Relaxed structures: InAlPAs

Films of InAlPAs with (11-20) faces were cut to different thicknesses. Each has the bulk's composition, and bare surfaces. Indices refer to the conventional cell of the ordered crystal (P3m1). The in-plane lattice was held at the bulk's, and all atoms relaxed.

The (11-20) surface of InAlPAs (P3m1), 4.1 Å film, relaxed in PBE (VASP):
8
Lattice="6.8084 0 0 0 7.1158 0 0 0 15.0541" pbc="T T F"
As 2.324 5.998 6.081
P 5.936 1.107 6.519
Al 0.145 6.235 7.17
In 3.525 0.891 7.256
In 3.525 4.448 7.798
Al 0.145 2.677 7.884
P 5.936 4.665 8.535
As 2.324 2.441 8.973

The (11-20) surface of InAlPAs (P3m1), 6.2 Å film, relaxed in PBE (VASP):
12
Lattice="6.8084 0 0 0 7.1158 0 0 0 17.1083" pbc="T T F"
As 2.383 5.717 6.134
P 6.051 1.289 6.458
In 3.579 0.838 6.759
Al 0.167 6.321 6.986
Al 6.619 2.329 8.554
As 2.352 2.383 8.554
P 5.97 4.771 8.554
In 3.292 4.881 8.554
Al 0.167 6.321 10.123
In 3.579 0.838 10.349
P 6.051 1.289 10.65
As 2.383 5.717 10.975

The (11-20) surface of InAlPAs (P3m1), 8.2 Å film, relaxed in PBE (VASP):
16
Lattice="6.8084 0 0 0 7.1158 0 0 0 19.1624" pbc="T T F"
As 2.382 5.779 6.035
P 6.054 1.243 6.557
In 3.59 0.807 6.894
Al 0.238 6.312 7.098
In 3.375 4.813 8.326
As 2.372 2.386 8.606
Al 6.661 2.37 8.552
P 5.993 4.754 8.566
P 5.993 1.196 10.597
As 2.372 5.944 10.556
Al 6.661 5.928 10.61
In 3.375 1.255 10.836
Al 0.238 2.754 12.065
In 3.59 4.365 12.268
P 6.054 4.801 12.606
As 2.382 2.221 13.127

The (11-20) surface of InAlPAs (P3m1), 10.3 Å film, relaxed in PBE (VASP):
20
Lattice="6.8084 0 0 0 7.1158 0 0 0 21.2166" pbc="T T F"
As 2.39 5.729 6.066
P 6.081 1.238 6.573
In 3.614 0.781 6.809
Al 0.261 6.311 7.13
In 3.39 4.824 8.386
As 2.373 2.399 8.456
Al 6.676 2.366 8.58
P 6.006 4.751 8.612
P 6.006 1.219 10.608
In 3.399 1.252 10.608
As 2.392 5.923 10.608
Al 6.688 5.964 10.608
Al 6.676 2.366 12.636
P 6.006 4.751 12.604
As 2.373 2.399 12.76
In 3.39 4.824 12.83
Al 0.261 6.311 14.087
In 3.614 0.781 14.408
P 6.081 1.238 14.644
As 2.39 5.729 15.15
